Relaxed structures: WMoS3Te

One point defect at a time was put into WMoS3Te: S vacancy (site 5 of 6); W vacancy (next to 6 S); S interstitial. The perfect cell has 36 atoms. Its lattice was held, and the atoms relaxed.

WMoS3Te (P3m1), relaxed in PBE+D3(BJ) (VASP):
{"group": "P3m1", "cell": {"a": 3.234, "c": 24.925}, "sites": [["Mo", "1a", 0, 0, 0.8709], ["Mo", "1b", "1/3", "2/3", 0.1328], ["S", "1a", 0, 0, 0.0713], ["S", "1a", 0, 0, 0.1943], ["S", "1a", 0, 0, 0.5503], ["S", "1b", "1/3", "2/3", 0.3112], ["S", "1b", "1/3", "2/3", 0.4353], ["S", "1b", "1/3", "2/3", 0.8105], ["Te", "1a", 0, 0, 0.6899], ["Te", "1b", "1/3", "2/3", 0.9493], ["W", "1a", 0, 0, 0.3732], ["W", "1b", "1/3", "2/3", 0.611]]}

A neutral S vacancy (site 5 of 6) in WMoS3Te (P3m1), 36-atom cell, spin-polarized, relaxed in PBE+D3(BJ) (VASP):
{"group": "P31m", "cell": {"a": 5.602, "c": 24.925}, "sites": [["Mo", "1a", 0, 0, 0.8709], ["Mo", "2b", "1/3", "2/3", 0.8713], ["Mo", "3c", 0, 0.6625, 0.1326], ["S", "1a", 0, 0, 0.191], ["S", "1a", 0, 0, 0.5505], ["S", "2b", "1/3", "2/3", 0.0709], ["S", "2b", "1/3", "2/3", 0.1948], ["S", "2b", "1/3", "2/3", 0.5505], ["S", "3c", 0, 0.6662, 0.8108], ["S", "3c", 0, 0.6665, 0.4352], ["S", "3c", 0, 0.667, 0.3111], ["Te", "1a", 0, 0, 0.6901], ["Te", "2b", "1/3", "2/3", 0.6901], ["Te", "3c", 0, 0.6677, 0.9496], ["W", "1a", 0, 0, 0.3732], ["W", "2b", "1/3", "2/3", 0.3731], ["W", "3c", 0, 0.6667, 0.6112]]}

A neutral W vacancy (next to 6 S) in WMoS3Te (P3m1), 36-atom cell, relaxed in PBE+D3(BJ) (VASP):
35
Lattice="4.8511 -2.8008 0 -4.8511 -2.8008 0 0 0 -24.925" pbc="T T T"
Te 1.604 -4.665 -23.652
Te -0.013 -1.864 -23.652
Te 3.221 -1.864 -23.652
Mo -1.63 -2.798 -21.698
Mo 1.604 -2.798 -21.698
Mo 4.838 -2.798 -21.698
S 1.604 -4.665 -20.192
S -0.013 -1.864 -20.192
S 3.221 -1.864 -20.192
Te -1.63 -2.798 -17.167
Te 1.604 -2.798 -17.168
Te 4.838 -2.798 -17.169
W 1.602 -4.665 -15.2
W -0.013 -1.863 -15.2
W 3.222 -1.866 -15.2
S -1.63 -2.798 -13.688
S 1.604 -2.798 -13.687
S 4.838 -2.798 -13.679
S 1.634 -4.565 -10.789
S 0.058 -1.941 -10.789
S 3.119 -1.888 -10.789
W -1.63 -2.798 -9.594
W 1.604 -2.798 -8.977
S -1.65 -4.574 -7.78
S -3.159 -1.893 -7.78
S -0.083 -1.926 -7.78
S -1.63 -2.798 -4.864
S 1.604 -2.798 -4.87
S 4.838 -2.798 -4.87
Mo 1.604 -4.665 -3.326
Mo -0.013 -1.865 -3.326
Mo 3.22 -1.864 -3.326
S -1.63 -2.798 -1.789
S 1.604 -2.798 -1.789
S 4.838 -2.798 -1.791

A neutral S interstitial in WMoS3Te (P3m1), 36-atom cell, relaxed in PBE+D3(BJ) (VASP) (doubtful: the cells may differ in a second way, such as a distortion that only some of them made, so their differences needn't come from the stated change):
37
Lattice="4.8511 -2.8008 0 -4.8511 -2.8008 0 0 0 -24.925" pbc="T T T"
Te -2.786 -2.108 -23.108
Te 0.433 -2.135 -23.108
Te 3.63 -2.096 -23.005
Mo 0.454 -0.262 -21.157
Mo 2.018 -3.068 -21.123
Mo -1.185 -3.014 -21.123
S 3.667 -2.117 -19.663
S -2.814 -2.121 -19.63
S 0.429 -2.104 -19.63
Te -1.231 -3.025 -16.876
Te 2.004 -3.023 -16.876
Te 0.384 -0.222 -16.875
W -2.85 -2.089 -14.919
W 0.384 -2.089 -14.919
W 3.618 -2.089 -14.918
S -1.235 -3.021 -13.427
S 1.999 -3.022 -13.427
S 0.382 -0.221 -13.427
S 0.344 -3.934 -10.955
S -1.272 -1.132 -10.955
S 1.96 -1.132 -10.955
W -2.891 -2.064 -9.423
W 0.342 -2.066 -9.423
W 3.576 -2.064 -9.424
S 0.34 -3.935 -7.893
S -1.274 -1.127 -7.893
S 1.956 -1.129 -7.893
S -1.322 -2.962 -5.409
S 1.905 -2.976 -5.409
S 0.302 -0.175 -5.33
Mo 0.292 -2.114 -3.856
Mo -2.874 -1.997 -3.856
Mo 3.462 -1.999 -3.886
S 0.28 -0.161 -2.473
S -1.324 -2.984 -2.293
S 1.922 -2.963 -2.293
S 4.762 -2.75 -0.559
